Computed properties of BaPtS3 (P63/mmc)

This crystal was modelled from BaPdO3 (P63/mmc) by replacing O by S, then replacing Pd by Pt.

Our DFT code relaxed the cell in r2SCAN, with our DFT code's soft PAW datasets, plane waves to 500 eV, Gaussian smearing of 0.1 eV. That geometry also served for G0W0@r2SCAN (VASP). A copy was also relaxed with PBEsol (VASP).

Computing times, on virtual CPUs of a shared AMD EPYC server
Method | k-points | One run
r2SCAN (our DFT code) | 6×6×5 | 39 s on 1 CPU
r2SCAN (VASP) | 6×6×5 | not given
PBEsol (VASP) | 6×6×5 | not given
MN15-L (VASP) | 6×6×5 | not given
r2SCAN (our DFT code, second run) | 6×6×5 | 31 s on 1 CPU
PBE0 (VASP) | 3×3×3 | not given
HSE06 (VASP) | 6×6×6 | not given
G0W0@r2SCAN (VASP) | 3×3×3 | not given
evGW0@r2SCAN (VASP) | 3×3×3 | not given
One run is the wall time to compute the 10-atom cell from scratch, at fixed geometry with those k-points, plus any analysis of its bands, orbitals and charges, which differs between methods. HSE06 (VASP) takes its exact exchange from every second k-point along each axis.

A machine-learned potential finds that this structure, once disturbed, distorts and gains at least 40 meV per atom. The G0W0@r2SCAN k-mesh misses a band edge, which was reached by a step of 0.27 eV along the r2SCAN bands. Spin-orbit coupling is left out of the properties listed below, though the crystal holds Pt. The formation energy's elemental references include the S8 molecule.

data_BaPtS3
_symmetry_space_group_name_H-M 'P63/mmc'
_symmetry_Int_Tables_number 194
_cell_length_a 6.679
_cell_length_b 6.679
_cell_length_c 6.171
_cell_angle_alpha 90
_cell_angle_beta 90
_cell_angle_gamma 120
loop_
_atom_site_label
_atom_site_fract_x
_atom_site_fract_y
_atom_site_fract_z
S1 0.3176 0.1588 0.25
Pt1 0 0 0
Ba1 0.3333 0.6667 0.25

At 0 K, the machine-learned potential PET-OMat-S finds it unstable against strain.

Property | r2SCAN | G0W0@r2SCAN | PBEsol
Band gap (eV) | 0.93 | 1.81 | 0.53
Formation energy (eV/atom) | −1.203 | n/a | −1.054
Volume per atom (Å³) | 23.84 | n/a | 22.77
Harmonic-mean electron mass (m_e) | 0.423 | n/a | 0.361

In r2SCAN the gap is indirect; the valence edge is mainly S p; the conduction edge is mainly S p and Pt d. The self-consistent evGW0@r2SCAN in the program VASP gives a band gap of 1.91 eV. PBE0 typically makes a semiconductor's gap 0.5 eV too wide. The hybrid PBE0 in the program VASP disagrees on the band gap, giving 2.27 eV.